Relaxed structures: Sr3Rh4Bi4

In Sr3Rh4Bi4, one Rh atom in 12 was replaced by Cu or Au. All runs used one cell of 33 atoms, in which the atoms and the lattice relaxed.

Sr3Rh4Bi4 (I-42m), spin-polarized, relaxed in r2SCAN:
{"group": "I-42m", "cell": {"a": 8.315, "c": 8.313}, "sites": [["Bi", "8i", 0.1905, 0.1905, 0.8096], ["Rh", "8i", 0.1267, 0.1267, 0.1268], ["Sr", "2b", 0, 0, 0.5], ["Sr", "4c", 0, 0.5, 0]]}

Sr3Rh4Bi4 (I-42m), spin-polarized, relaxed in PBEsol:
{"group": "I-42m", "cell": {"a": 8.248, "c": 8.245}, "sites": [["Bi", "8i", 0.1923, 0.1923, 0.8077], ["Rh", "8i", 0.1246, 0.1246, 0.1246], ["Sr", "2b", 0, 0, 0.5], ["Sr", "4c", 0, 0.5, 0]]}

Cu substituting for Rh in Sr3Rh4Bi4 (I-42m), 1 in 12, spin-polarized, relaxed in r2SCAN:
33
Lattice="-0.0316 -8.3094 0.0294 0.0316 -0.0294 8.3094 -12.4721 4.122 -4.2168" pbc="T T T"
Rh -11.415 3.061 -3.125
Bi -10.891 -2.585 -2.585
Bi -6.714 -1.597 -1.597
Bi -9.898 1.556 -1.609
Rh -9.335 -1.073 -1.073
Rh -7.253 1.034 -1.086
Sr -8.335 -4.177 -0.043
Sr -4.172 -4.168 -0.008
Sr -4.155 0.019 0.019
Sr -0.046 -4.131 0.065
Cu -0.961 -7.344 0.995
Rh -7.253 -1.086 1.034
Rh -9.359 1.014 1.014
Bi -9.898 -1.609 1.556
Bi -1.611 -1.564 1.619
Bi -6.745 1.564 1.564
Bi -2.524 -5.817 2.522
Bi -10.913 2.533 2.533
Bi -5.749 -2.617 2.557
Rh -5.194 -5.252 3.087
Rh -3.115 -3.167 3.099
Rh -11.415 -3.125 3.061
Sr -8.337 -4.23 4.109
Sr -8.304 -0.073 4.133
Sr -4.14 -0.037 4.141
Sr -0.046 -8.274 4.208
Sr -0.009 -4.156 4.183
Rh -3.115 -5.24 5.172
Rh -5.199 -3.16 5.179
Bi -5.749 -5.782 5.722
Bi -2.576 -2.609 5.729
Bi -1.611 -6.72 6.775
Rh -1.081 -1.088 7.251

Cu substituting for Rh in Sr3Rh4Bi4 (I-42m), 1 in 12, spin-polarized, relaxed in PBEsol:
33
Lattice="-0.017 -8.2414 0.0184 0.017 -0.0184 8.2414 -12.3653 4.1046 -4.1553" pbc="T T T"
Rh -11.337 3.062 -3.1
Bi -10.785 -2.536 -2.536
Bi -6.63 -1.586 -1.586
Bi -9.827 1.568 -1.599
Rh -9.224 -1.035 -1.035
Rh -7.202 1.021 -1.045
Sr -8.257 -4.13 -0.03
Sr -4.126 -4.115 -0.004
Sr -4.108 0.036 0.036
Sr -0.041 -4.094 0.063
Cu -0.925 -7.296 0.963
Rh -7.202 -1.045 1.021
Rh -9.256 0.999 0.999
Bi -9.827 -1.599 1.568
Bi -1.613 -1.557 1.631
Bi -6.674 1.576 1.576
Bi -2.489 -5.797 2.463
Bi -5.711 -2.565 2.535
Bi -10.81 2.511 2.511
Rh -5.155 -5.171 3.089
Rh -3.113 -3.162 3.093
Rh -11.337 -3.1 3.062
Sr -8.271 -4.168 4.092
Sr -0.011 -4.127 4.133
Sr -8.241 -0.049 4.111
Sr -4.109 -0.023 4.127
Sr -0.041 -8.197 4.166
Rh -3.113 -5.167 5.097
Rh -5.142 -3.124 5.136
Bi -5.711 -5.724 5.694
Bi -2.532 -2.565 5.695
Bi -1.613 -6.629 6.703
Rh -1.065 -1.042 7.217
